Relaxed structures: WPI

In WPI, every P atom was replaced by As or Sb. Each began in the structure of WPI, and the atoms and the lattice relaxed within its symmetry.

WAsI (P-6m2), unstable to distortion according to a learned potential, relaxed in rev-vdW-DF2 (VASP):
{"group": "P-6m2", "cell": {"a": 3.389, "c": 12.929}, "sites": [["As", "2g", 0, 0, 0.1283], ["I", "2i", "2/3", "1/3", 0.3436], ["W", "1b", 0, 0, 0.5], ["W", "1e", "2/3", "1/3", 0]]}

WSbI (P-6m2), unstable to distortion according to a learned potential, relaxed in rev-vdW-DF2 (VASP):
{"group": "P-6m2", "cell": {"a": 3.37, "c": 14.7}, "sites": [["I", "2i", "2/3", "1/3", 0.3609], ["Sb", "2g", 0, 0, 0.1367], ["W", "1b", 0, 0, 0.5], ["W", "1e", "2/3", "1/3", 0]]}

WAsI (P-6m2), held on the lattice of WPI, relaxed in rev-vdW-DF2 (VASP):
{"group": "P-6m2", "cell": {"a": 3.375, "c": 12.385}, "sites": [["As", "2g", 0, 0, 0.1316], ["I", "2i", "2/3", "1/3", 0.3394], ["W", "1b", 0, 0, 0.5], ["W", "1e", "2/3", "1/3", 0]]}
